Relaxed structures: LaIr3Ge2

In LaIr3Ge2, every Ge atom was replaced by Si or Pb. Each began in the structure of LaIr3Ge2, and the atoms and the lattice relaxed within its symmetry.

LaIr3Ge2 (P6/mmm), relaxed in optB86b-vdW (VASP):
{"group": "P6/mmm", "cell": {"a": 5.677, "c": 3.82}, "sites": [["Ge", "2c", "1/3", "2/3", 0], ["Ir", "3g", 0, 0.5, 0.5], ["La", "1a", 0, 0, 0]]}

LaIr3Ge2 (P6/mmm), relaxed in r2SCAN+rVV10 (our DFT code):
{"group": "P6/mmm", "cell": {"a": 5.665, "c": 3.784}, "sites": [["Ge", "2c", "1/3", "2/3", 0], ["Ir", "3g", 0, 0.5, 0.5], ["La", "1a", 0, 0, 0]]}

LaIr3Ge2 (P6/mmm), relaxed in optB88-vdW (SIESTA):
{"group": "P6/mmm", "cell": {"a": 5.728, "c": 3.864}, "sites": [["Ge", "2c", "1/3", "2/3", 0], ["Ir", "3g", 0, 0.5, 0.5], ["La", "1a", 0, 0, 0]]}

LaIr3Si2 (P6/mmm), unstable to distortion according to a learned potential, relaxed in PBEsol (our DFT code):
{"group": "P6/mmm", "cell": {"a": 5.592, "c": 3.665}, "sites": [["Ir", "3g", 0, 0.5, 0.5], ["La", "1a", 0, 0, 0], ["Si", "2c", "1/3", "2/3", 0]]}

LaIr3Si2 (P6/mmm), unstable to distortion according to a learned potential, relaxed in r2SCAN+rVV10 (our DFT code):
{"group": "P6/mmm", "cell": {"a": 5.623, "c": 3.651}, "sites": [["Ir", "3g", 0, 0.5, 0.5], ["La", "1a", 0, 0, 0], ["Si", "2c", "1/3", "2/3", 0]]}

LaIr3Si2 (P6/mmm), unstable to distortion according to a learned potential, relaxed in optB88-vdW (SIESTA):
{"group": "P6/mmm", "cell": {"a": 5.683, "c": 3.701}, "sites": [["Ir", "3g", 0, 0.5, 0.5], ["La", "1a", 0, 0, 0], ["Si", "2c", "1/3", "2/3", 0]]}

LaIr3Pb2 (P6/mmm), unstable to distortion according to a learned potential, relaxed in optB86b-vdW (VASP):
{"group": "P6/mmm", "cell": {"a": 5.853, "c": 4.307}, "sites": [["Ir", "3g", 0, 0.5, 0.5], ["La", "1a", 0, 0, 0], ["Pb", "2c", "1/3", "2/3", 0]]}

LaIr3Pb2 (P6/mmm), unstable to distortion according to a learned potential, relaxed in r2SCAN+rVV10 (our DFT code):
{"group": "P6/mmm", "cell": {"a": 5.857, "c": 4.242}, "sites": [["Ir", "3g", 0, 0.5, 0.5], ["La", "1a", 0, 0, 0], ["Pb", "2c", "1/3", "2/3", 0]]}

LaIr3Pb2 (P6/mmm), unstable to distortion according to a learned potential, relaxed in optB88-vdW (SIESTA):
{"group": "P6/mmm", "cell": {"a": 5.905, "c": 4.379}, "sites": [["Ir", "3g", 0, 0.5, 0.5], ["La", "1a", 0, 0, 0], ["Pb", "2c", "1/3", "2/3", 0]]}

LaIr3Si2 (P6/mmm), held on the lattice of LaIr3Ge2, relaxed in PBEsol (our DFT code):
{"group": "P6/mmm", "cell": {"a": 5.632, "c": 3.803}, "sites": [["Ir", "3g", 0, 0.5, 0.5], ["La", "1a", 0, 0, 0], ["Si", "2c", "1/3", "2/3", 0]]}

LaIr3Si2 (P6/mmm), held on the lattice of LaIr3Ge2, relaxed in r2SCAN+rVV10 (our DFT code):
{"group": "P6/mmm", "cell": {"a": 5.665, "c": 3.783}, "sites": [["Ir", "3g", 0, 0.5, 0.5], ["La", "1a", 0, 0, 0], ["Si", "2c", "1/3", "2/3", 0]]}

LaIr3Si2 (P6/mmm), held on the lattice of LaIr3Ge2, relaxed in optB88-vdW (SIESTA):
{"group": "P6/mmm", "cell": {"a": 5.728, "c": 3.864}, "sites": [["Ir", "3g", 0, 0.5, 0.5], ["La", "1a", 0, 0, 0], ["Si", "2c", "1/3", "2/3", 0]]}
